MgAl4SnN6 (Cm)

This crystal was built from MgAl4ZrN6 (Cm; itself made from YAl2N3 by substitution) by replacing Zr by Sn.

Method
VASP relaxed the cell in PBEsol, with PBE PAW potentials (N, Mg, Al, Sn_d), a 520 eV cutoff, Gaussian smearing of 0.02 eV. That geometry also served for the hybrid PBE0@PBE (GPAW). A copy was also relaxed with the machine-learned potential PET-OMAD-S.

Computing times, on virtual CPUs of a shared server
Method | k-points | One run
PBEsol (VASP) | 5×5×5 | not given
TPSS (VASP) | 5×5×5 | not given
PBE0@PBE (GPAW) | 3×3×3 | 2.9 min on 2 CPUs
PET-OMAD-S | n/a | under 1 s on 1 CPU
One run is the wall time to compute the 12-atom cell from scratch, at fixed geometry with those k-points, plus any analysis of its bands, orbitals and charges, which differs between methods.

Structure
The crystal is monoclinic (Cm). Its primitive cell in fractional coordinates:
a, b, c = 5.572, 5.572, 5.13 Å; α, β, γ = 90.06°, 90.06°, 120.07°
N 0.0279 0.6659 0.1392
N 0.6659 0.0279 0.1392
N 0.9779 0.3327 0.639
N 0.3327 0.9779 0.639
N 0.3066 0.3066 0.1024
N 0.6888 0.6888 0.606
Mg 0.6791 0.6791 0.0187
Al 0.0027 0.6653 0.5017
Al 0.6653 0.0027 0.5017
Al 0.9893 0.3336 0.0158
Al 0.3336 0.9893 0.0158
Sn 0.3303 0.3303 0.5056

Mg has 4 N at 2.07 to 2.12 Å; Al has 4 N at 1.86 to 1.93 Å; Sn has 4 N at 2.06 to 2.09 Å.

Stability
At 0 K, PET-OMAD-S finds no imaginary vibration in a supercell of 24 atoms.

Properties
Band gap (eV): PBEsol gives 2.34, PBE0@PBE gives 4.38
Formation energy (eV/atom): PBEsol gives −1.150, PET-OMAD-S gives −1.126
Volume per atom (Å³): PBEsol gives 11.49, PET-OMAD-S gives 11.51
Bulk modulus (GPa): PET-OMAD-S gives 168
Harmonic-mean electron mass (m_e): PBEsol gives 0.278

In PBEsol the gap is nearly direct; the valence edge is mainly N p.